Relaxed structures: Sc7InN8

The amount of Y in Sc7InN8 was varied, by putting it in place of one Sc atom (site 1 of 4) in cells of 64, 32 and 16 atoms. In each cell the atoms and the lattice relaxed.

Sc7InN8 (P4/mmm), relaxed in r2SCAN+SOC (our DFT code):
{"group": "P4/mmm", "cell": {"a": 3.193, "c": 18.121}, "sites": [["In", "1d", 0.5, 0.5, 0.5], ["N", "1a", 0, 0, 0], ["N", "1b", 0, 0, 0.5], ["N", "2g", 0, 0, 0.2479], ["N", "2h", 0.5, 0.5, 0.1238], ["N", "2h", 0.5, 0.5, 0.3698], ["Sc", "1c", 0.5, 0.5, 0], ["Sc", "2g", 0, 0, 0.1239], ["Sc", "2g", 0, 0, 0.372], ["Sc", "2h", 0.5, 0.5, 0.2476]]}

Sc7InN8 (P4/mmm), relaxed in r2SCANh (VASP):
{"group": "P4/mmm", "cell": {"a": 3.196, "c": 18.133}, "sites": [["In", "1d", 0.5, 0.5, 0.5], ["N", "1a", 0, 0, 0], ["N", "1b", 0, 0, 0.5], ["N", "2g", 0, 0, 0.2482], ["N", "2h", 0.5, 0.5, 0.124], ["N", "2h", 0.5, 0.5, 0.3704], ["Sc", "1c", 0.5, 0.5, 0], ["Sc", "2g", 0, 0, 0.1241], ["Sc", "2g", 0, 0, 0.3725], ["Sc", "2h", 0.5, 0.5, 0.2479]]}

Y substituting for Sc (site 1 of 4) in Sc7InN8 (P4/mmm), 3.57% Y, relaxed in HSE06 (our DFT code):
{"group": "I4mm", "cell": {"a": 6.392, "c": 36.247}, "sites": [["In", "8c", 0.2484, 0.2484, 0.7492], ["N", "2a", 0, 0, 0.0004], ["N", "2a", 0, 0, 0.1236], ["N", "2a", 0, 0, 0.2472], ["N", "2a", 0, 0, 0.378], ["N", "2a", 0, 0, 0.5004], ["N", "2a", 0, 0, 0.6237], ["N", "2a", 0, 0, 0.7492], ["N", "2a", 0, 0, 0.8772], ["N", "4b", 0, 0.5, 0.0002], ["N", "4b", 0, 0.5, 0.1238], ["N", "4b", 0, 0.5, 0.2499], ["N", "4b", 0, 0.5, 0.3764], ["N", "8c", 0.2438, 0.2438, 0.8153], ["N", "8c", 0.2495, 0.2495, 0.6845], ["N", "8c", 0.2497, 0.2497, 0.9386], ["N", "8c", 0.25, 0.25, 0.562], ["Sc", "2a", 0, 0, 0.0619], ["Sc", "2a", 0, 0, 0.1854], ["Sc", "2a", 0, 0, 0.4385], ["Sc", "2a", 0, 0, 0.5619], ["Sc", "2a", 0, 0, 0.6853], ["Sc", "2a", 0, 0, 0.814], ["Sc", "2a", 0, 0, 0.9386], ["Sc", "4b", 0, 0.5, 0.0619], ["Sc", "4b", 0, 0.5, 0.1855], ["Sc", "4b", 0, 0.5, 0.3144], ["Sc", "4b", 0, 0.5, 0.4386], ["Sc", "8c", 0.2489, 0.2489, 0.877], ["Sc", "8c", 0.25, 0.25, 0.5002], ["Sc", "8c", 0.25, 0.25, 0.1235], ["Y", "2a", 0, 0, 0.3126]]}

Y substituting for Sc (site 1 of 4) in Sc7InN8 (P4/mmm), 3.57% Y, relaxed in PBEsol (our DFT code):
{"group": "I4mm", "cell": {"a": 6.365, "c": 36.138}, "sites": [["In", "8c", 0.2484, 0.2484, 0.7491], ["N", "2a", 0, 0, 0.0004], ["N", "2a", 0, 0, 0.1234], ["N", "2a", 0, 0, 0.2471], ["N", "2a", 0, 0, 0.3782], ["N", "2a", 0, 0, 0.5005], ["N", "2a", 0, 0, 0.6235], ["N", "2a", 0, 0, 0.7493], ["N", "2a", 0, 0, 0.8774], ["N", "4b", 0, 0.5, 0.0002], ["N", "4b", 0, 0.5, 0.1236], ["N", "4b", 0, 0.5, 0.2499], ["N", "4b", 0, 0.5, 0.3766], ["N", "8c", 0.2437, 0.2437, 0.8159], ["N", "8c", 0.2495, 0.2495, 0.684], ["N", "8c", 0.2497, 0.2497, 0.9387], ["N", "8c", 0.25, 0.25, 0.5618], ["Sc", "2a", 0, 0, 0.0617], ["Sc", "2a", 0, 0, 0.1849], ["Sc", "2a", 0, 0, 0.4386], ["Sc", "2a", 0, 0, 0.5617], ["Sc", "2a", 0, 0, 0.6849], ["Sc", "2a", 0, 0, 0.8144], ["Sc", "2a", 0, 0, 0.9386], ["Sc", "4b", 0, 0.5, 0.0618], ["Sc", "4b", 0, 0.5, 0.1851], ["Sc", "4b", 0, 0.5, 0.3149], ["Sc", "4b", 0, 0.5, 0.4387], ["Sc", "8c", 0.249, 0.249, 0.8772], ["Sc", "8c", 0.25, 0.25, 0.5002], ["Sc", "8c", 0.25, 0.25, 0.1232], ["Y", "2a", 0, 0, 0.3126]]}

Y substituting for Sc (site 1 of 4) in Sc7InN8 (P4/mmm), 3.57% Y, relaxed in r2SCAN (our DFT code):
{"group": "I4mm", "cell": {"a": 6.406, "c": 36.348}, "sites": [["In", "8c", 0.2483, 0.2483, 0.7491], ["N", "2a", 0, 0, 0.0004], ["N", "2a", 0, 0, 0.1235], ["N", "2a", 0, 0, 0.2472], ["N", "2a", 0, 0, 0.3781], ["N", "2a", 0, 0, 0.5005], ["N", "2a", 0, 0, 0.6237], ["N", "2a", 0, 0, 0.7492], ["N", "2a", 0, 0, 0.8773], ["N", "4b", 0, 0.5, 0.0002], ["N", "4b", 0, 0.5, 0.1238], ["N", "4b", 0, 0.5, 0.2499], ["N", "4b", 0, 0.5, 0.3764], ["N", "8c", 0.2437, 0.2437, 0.8154], ["N", "8c", 0.2495, 0.2495, 0.6844], ["N", "8c", 0.2497, 0.2497, 0.9386], ["N", "8c", 0.25, 0.25, 0.5619], ["Sc", "2a", 0, 0, 0.0618], ["Sc", "2a", 0, 0, 0.1853], ["Sc", "2a", 0, 0, 0.4385], ["Sc", "2a", 0, 0, 0.5618], ["Sc", "2a", 0, 0, 0.6852], ["Sc", "2a", 0, 0, 0.8141], ["Sc", "2a", 0, 0, 0.9386], ["Sc", "4b", 0, 0.5, 0.0619], ["Sc", "4b", 0, 0.5, 0.1854], ["Sc", "4b", 0, 0.5, 0.3145], ["Sc", "4b", 0, 0.5, 0.4386], ["Sc", "8c", 0.2489, 0.2489, 0.877], ["Sc", "8c", 0.25, 0.25, 0.5002], ["Sc", "8c", 0.25, 0.25, 0.1235], ["Y", "2a", 0, 0, 0.3126]]}

Y substituting for Sc (site 1 of 4) in Sc7InN8 (P4/mmm), 3.57% Y, relaxed in r2SCAN+SOC (our DFT code):
{"group": "I4mm", "cell": {"a": 6.406, "c": 36.346}, "sites": [["In", "8c", 0.2483, 0.2483, 0.7491], ["N", "2a", 0, 0, 0.0004], ["N", "2a", 0, 0, 0.1236], ["N", "2a", 0, 0, 0.2472], ["N", "2a", 0, 0, 0.3781], ["N", "2a", 0, 0, 0.5005], ["N", "2a", 0, 0, 0.6237], ["N", "2a", 0, 0, 0.7492], ["N", "2a", 0, 0, 0.8772], ["N", "4b", 0, 0.5, 0.0002], ["N", "4b", 0, 0.5, 0.1238], ["N", "4b", 0, 0.5, 0.2499], ["N", "4b", 0, 0.5, 0.3764], ["N", "8c", 0.2437, 0.2437, 0.8154], ["N", "8c", 0.2495, 0.2495, 0.6844], ["N", "8c", 0.2497, 0.2497, 0.9386], ["N", "8c", 0.25, 0.25, 0.5619], ["Sc", "2a", 0, 0, 0.0618], ["Sc", "2a", 0, 0, 0.1853], ["Sc", "2a", 0, 0, 0.4385], ["Sc", "2a", 0, 0, 0.5618], ["Sc", "2a", 0, 0, 0.6852], ["Sc", "2a", 0, 0, 0.8141], ["Sc", "2a", 0, 0, 0.9386], ["Sc", "4b", 0, 0.5, 0.0619], ["Sc", "4b", 0, 0.5, 0.1854], ["Sc", "4b", 0, 0.5, 0.3145], ["Sc", "4b", 0, 0.5, 0.4386], ["Sc", "8c", 0.2489, 0.2489, 0.877], ["Sc", "8c", 0.25, 0.25, 0.5002], ["Sc", "8c", 0.25, 0.25, 0.1235], ["Y", "2a", 0, 0, 0.3126]]}

Y substituting for Sc (site 1 of 4) in Sc7InN8 (P4/mmm), 7.14% Y, relaxed in HSE06 (our DFT code):
32
Lattice="-3.207 3.207 0 -3.207 -3.207 0 3.207 0 18.1753" pbc="T T T"
Sc -1.604 -1.604 0.013
N -3.207 0 0.033
N 0 0 0.015
Sc -1.604 1.604 0.013
Sc -3.207 0 2.243
Sc 0 0 2.247
N -1.604 -1.604 2.254
N -1.604 1.604 2.254
Sc -1.604 -1.604 4.475
N -3.207 0 4.498
N 0 0 4.481
Sc -1.604 1.604 4.475
N -1.604 -1.604 6.69
Sc -3.207 0 6.717
Sc 0 0 6.71
N -1.604 1.604 6.69
In -1.604 -1.604 9.021
N 0 0 8.964
In -1.604 1.604 9.021
N -3.207 0 9.079
Y 0 0 11.356
N -1.604 -1.604 11.483
Sc -3.207 0 11.456
N -1.604 1.604 11.483
Sc -1.604 -1.604 13.729
N -3.207 0 13.7
Sc -1.604 1.604 13.729
N 0 0 13.777
N -1.604 -1.604 15.965
Sc -3.207 0 15.96
Sc 0 0 15.954
N -1.604 1.604 15.965

Y substituting for Sc (site 1 of 4) in Sc7InN8 (P4/mmm), 7.14% Y, relaxed in PBEsol (our DFT code):
32
Lattice="-3.1918 3.1918 0 -3.1918 -3.1918 0 3.1918 0 18.1384" pbc="T T T"
Sc -1.596 -1.596 0.011
N -3.192 0 0.037
N 0 0 0.014
Sc -1.596 1.596 0.011
N -1.596 -1.596 2.247
Sc -3.192 0 2.23
Sc 0 0 2.236
N -1.596 1.596 2.247
Sc -1.596 -1.596 4.453
N -3.192 0 4.483
N 0 0 4.463
Sc -1.596 1.596 4.453
N -1.596 -1.596 6.659
Sc -3.192 0 6.683
Sc 0 0 6.677
N -1.596 1.596 6.659
N 0 0 8.942
In -1.596 -1.596 8.996
In -1.596 1.596 8.996
N -3.192 0 9.066
Y 0 0 11.329
N -1.596 -1.596 11.492
Sc -3.192 0 11.462
N -1.596 1.596 11.492
Sc -1.596 -1.596 13.711
N -3.192 0 13.681
Sc -1.596 1.596 13.711
N 0 0 13.76
N -1.596 -1.596 15.94
Sc -3.192 0 15.934
Sc 0 0 15.924
N -1.596 1.596 15.94

Y substituting for Sc (site 1 of 4) in Sc7InN8 (P4/mmm), 7.14% Y, relaxed in r2SCAN (our DFT code):
32
Lattice="-3.2138 3.2138 0 -3.2138 -3.2138 0 3.2138 0 18.234" pbc="T T T"
Sc -1.607 -1.607 0.013
N -3.214 0 0.035
N 0 0 0.015
Sc -1.607 1.607 0.013
Sc -3.214 0 2.247
N -1.607 -1.607 2.261
Sc 0 0 2.252
N -1.607 1.607 2.261
Sc -1.607 -1.607 4.485
N -3.214 0 4.511
N 0 0 4.492
Sc -1.607 1.607 4.485
N -1.607 -1.607 6.707
Sc -3.214 0 6.73
Sc 0 0 6.724
N -1.607 1.607 6.707
In -1.607 -1.607 9.046
N 0 0 8.991
In -1.607 1.607 9.046
N -3.214 0 9.108
Y 0 0 11.392
N -1.607 -1.607 11.531
Sc -3.214 0 11.504
N -1.607 1.607 11.531
N -3.214 0 13.747
Sc -1.607 -1.607 13.777
N 0 0 13.827
Sc -1.607 1.607 13.777
N -1.607 -1.607 16.02
Sc -3.214 0 16.014
Sc 0 0 16.006
N -1.607 1.607 16.02

Y substituting for Sc (site 1 of 4) in Sc7InN8 (P4/mmm), 7.14% Y, relaxed in r2SCAN+SOC (our DFT code):
32
Lattice="-3.2137 3.2137 0 -3.2137 -3.2137 0 3.2137 0 18.233" pbc="T T T"
Sc -1.607 -1.607 0.013
N -3.214 0 0.035
N 0 0 0.015
Sc -1.607 1.607 0.013
Sc -3.214 0 2.247
N -1.607 -1.607 2.261
Sc 0 0 2.252
N -1.607 1.607 2.261
Sc -1.607 -1.607 4.485
N -3.214 0 4.511
N 0 0 4.492
Sc -1.607 1.607 4.485
N -1.607 -1.607 6.707
Sc -3.214 0 6.73
Sc 0 0 6.724
N -1.607 1.607 6.707
In -1.607 -1.607 9.046
N 0 0 8.99
In -1.607 1.607 9.046
N -3.214 0 9.108
Y 0 0 11.39
N -1.607 -1.607 11.53
Sc -3.214 0 11.503
N -1.607 1.607 11.53
N -3.214 0 13.746
Sc -1.607 -1.607 13.776
N 0 0 13.826
Sc -1.607 1.607 13.776
N -1.607 -1.607 16.019
Sc -3.214 0 16.013
Sc 0 0 16.005
N -1.607 1.607 16.019

Y substituting for Sc (site 1 of 4) in Sc7InN8 (P4/mmm), 14.3% Y, relaxed in HSE06 (our DFT code):
16
Lattice="3.2296 0 0 0 3.2296 0 0 0 18.2666" pbc="T T T"
N 0 0 0.048
Sc 1.615 1.615 0.025
Sc 0 0 2.249
N 1.615 1.615 2.27
N 0 0 4.497
Sc 1.615 1.615 4.471
Sc 0 0 6.701
N 1.615 1.615 6.691
N 0 0 9.001
In 1.615 1.615 8.995
Y 0 0 11.45
N 1.615 1.615 11.578
N 0 0 13.881
Sc 1.615 1.615 13.855
Sc 0 0 16.068
N 1.615 1.615 16.086

Y substituting for Sc (site 1 of 4) in Sc7InN8 (P4/mmm), 14.3% Y, relaxed in PBEsol (our DFT code):
16
Lattice="3.2127 0 0 0 3.2127 0 0 0 18.2455" pbc="T T T"
Sc 1.606 1.606 0.023
N 0 0 0.051
Sc 0 0 2.237
N 1.606 1.606 2.265
Sc 1.606 1.606 4.449
N 0 0 4.485
Sc 0 0 6.664
N 1.606 1.606 6.665
N 0 0 8.998
In 1.606 1.606 8.965
Y 0 0 11.444
N 1.606 1.606 11.618
Sc 1.606 1.606 13.846
N 0 0 13.877
Sc 0 0 16.053
N 1.606 1.606 16.078

Y substituting for Sc (site 1 of 4) in Sc7InN8 (P4/mmm), 14.3% Y, relaxed in r2SCAN (our DFT code):
16
Lattice="3.2357 0 0 0 3.2357 0 0 0 18.3356" pbc="T T T"
Sc 1.618 1.618 0.022
N 0 0 0.051
Sc 0 0 2.252
N 1.618 1.618 2.279
N 0 0 4.512
Sc 1.618 1.618 4.481
Sc 0 0 6.713
N 1.618 1.618 6.71
N 0 0 9.036
In 1.618 1.618 9.02
Y 0 0 11.497
N 1.618 1.618 11.643
N 0 0 13.941
Sc 1.618 1.618 13.91
Sc 0 0 16.128
N 1.618 1.618 16.153

Y substituting for Sc (site 1 of 4) in Sc7InN8 (P4/mmm), 14.3% Y, relaxed in r2SCAN+SOC (our DFT code):
16
Lattice="3.2358 0 0 0 3.2358 0 0 0 18.3353" pbc="T T T"
Sc 1.618 1.618 0.023
N 0 0 0.051
Sc 0 0 2.253
N 1.618 1.618 2.28
N 0 0 4.512
Sc 1.618 1.618 4.481
Sc 0 0 6.714
N 1.618 1.618 6.71
N 0 0 9.036
In 1.618 1.618 9.019
Y 0 0 11.496
N 1.618 1.618 11.643
N 0 0 13.94
Sc 1.618 1.618 13.91
Sc 0 0 16.128
N 1.618 1.618 16.153

Y substituting for Sc (site 1 of 4) in Sc7InN8 (P4/mmm), 14.3% Y, relaxed in r2SCANh (VASP):
16
Lattice="3.2375 0 0 0 3.2375 0 0 0 18.3254" pbc="T T T"
N 0 0 0.046
Sc 1.619 1.619 0.025
Sc 0 0 2.259
N 1.619 1.619 2.277
N 0 0 4.514
Sc 1.619 1.619 4.491
Sc 0 0 6.73
N 1.619 1.619 6.719
N 0 0 9.035
In 1.619 1.619 9.031
Y 0 0 11.485
N 1.619 1.619 11.606
N 0 0 13.917
Sc 1.619 1.619 13.894
Sc 0 0 16.116
N 1.619 1.619 16.133
